Crystal record: Mg3CdHg4Se8 (C2)

Mg3CdHg4Se8 was derived from MgHgTe2 (C2/c) by replacing Te by Se, then replacing 25% of the Mg by Cd in an ordered pattern.

Method
Structure relaxed by PBEsol in the program VASP. Also run on that structure: the hybrid HSE06 (VASP). Relaxed separately: the machine-learned potential PET-OMat-S.

Computing times, on virtual CPUs of a shared Intel Xeon server
Method | k-points | One run
PBEsol (VASP) | 6×4×6 | 2.6 min on 6 CPUs
r2SCAN (VASP) | 6×4×6 | 5.3 min on 6 CPUs
HSE06 (VASP) | 3×2×3 | 5.8 min on 16 CPUs
PET-OMat-S | n/a | under 1 s on 1 CPU
One run is the wall time to compute the 16-atom cell from scratch, at fixed geometry with those k-points, plus any analysis of its bands, orbitals and charges, which differs between methods.

Spin-orbit coupling is left out of the properties listed below, though the crystal holds Hg.

Structure
The crystal is monoclinic (C2). Its primitive cell in fractional coordinates:
a, b, c = 4.334, 7.009, 13.365 Å; α, β, γ = 97.17°, 80.67°, 90°
Cd 0.6121 0.625 0.25
Mg 0.1547 0.125 0.25
Mg 0.8472 0.8759 0.7504
Mg 0.3476 0.3741 0.7496
Se 0.8006 0.1516 0.6395
Se 0.2933 0.648 0.6379
Se 0.715 0.3554 0.3627
Se 0.1902 0.8673 0.3723
Se 0.6812 0.602 0.8621
Se 0.1901 0.0984 0.8605
Se 0.8277 0.8946 0.1373
Se 0.3125 0.3827 0.1277
Hg 0.2517 0.7429 0.9998
Hg 0.763 0.2405 0.9986
Hg 0.5116 0.0095 0.5014
Hg 0.0015 0.5071 0.5002

Properties
Property | Method and value
Band gap (eV) | PBEsol gives 1.14, HSE06 gives 1.96
Formation energy (eV/atom) | PBEsol gives −0.575, PET-OMat-S gives −0.592
Volume per atom (Å³) | PBEsol gives 24.83, PET-OMat-S gives 28.36
Bulk modulus (GPa) | PET-OMat-S gives 13
Harmonic-mean electron mass (m_e) | PBEsol gives 0.321

In PBEsol the gap is indirect; the valence edge is mainly Se p.

Stability
At 0 K, PET-OMat-S finds no imaginary vibration in a supercell of 64 atoms.